Computed properties of Zr4S4SeTe3 (Cm)

This crystal was modelled from Sn4S4SeTe3 (Cm; itself made from SnS2 by substitution) by replacing Sn by Zr.

Method
The geometry is from PBEsol (VASP, 450 eV cutoff) under symmetry constraints. Single-point runs followed with r2SCAN (VASP). Values from the machine-learned potential SevenNet-0 follow a separate relaxation.

Computing times, on virtual CPUs of a shared server
Method | k-points | One run
PBEsol (VASP) | 5×5×5 | 3.6 min on 2 CPUs
r2SCAN (VASP) | 5×5×5 | 4.1 min on 4 CPUs
SevenNet-0 | n/a | under 1 s on 1 CPU
One run is the wall time to compute the 12-atom cell from scratch, at fixed geometry with those k-points, plus any analysis of its bands, orbitals and charges, which differs between methods.

The density of states is a broadened average over interpolated bands, and can be 20% or more from the value at the Fermi level itself. The formation energy's elemental references include the S8 molecule.

Properties
Formation energy (eV/atom): PBEsol gives −1.263, SevenNet-0 gives −1.241
Volume per atom (Å³): PBEsol gives 25.45, SevenNet-0 gives 27.22
Bulk modulus (GPa): SevenNet-0 gives 25
Density of states within 0.4 eV of E_F (states/eV per atom): PBEsol gives 0.20, r2SCAN gives 0.13

It has no band gap in PBEsol, and the states at the Fermi level are mainly Zr d and Te p.

Stability
At 0 K, SevenNet-0 finds no imaginary vibration at the zone centre.

Structure
The crystal is monoclinic (Cm). Its primitive cell in fractional coordinates:
a, b, c = 7.472, 7.472, 7.456 Å; α, β, γ = 119.42°, 119.42°, 64.25°
S 0.3991 0.8392 0.6179
S 0.8392 0.3991 0.6179
S 0.8487 0.4087 0.127
S 0.4087 0.8487 0.127
Se 0.3622 0.3622 0.1102
Zr 0.6245 0.6245 0.8731
Zr 0.6151 0.1301 0.3669
Zr 0.1301 0.6151 0.3669
Zr 0.6223 0.6223 0.3714
Te 0.344 0.344 0.6243
Te 0.9019 0.9019 0.669
Te 0.9042 0.9042 0.1284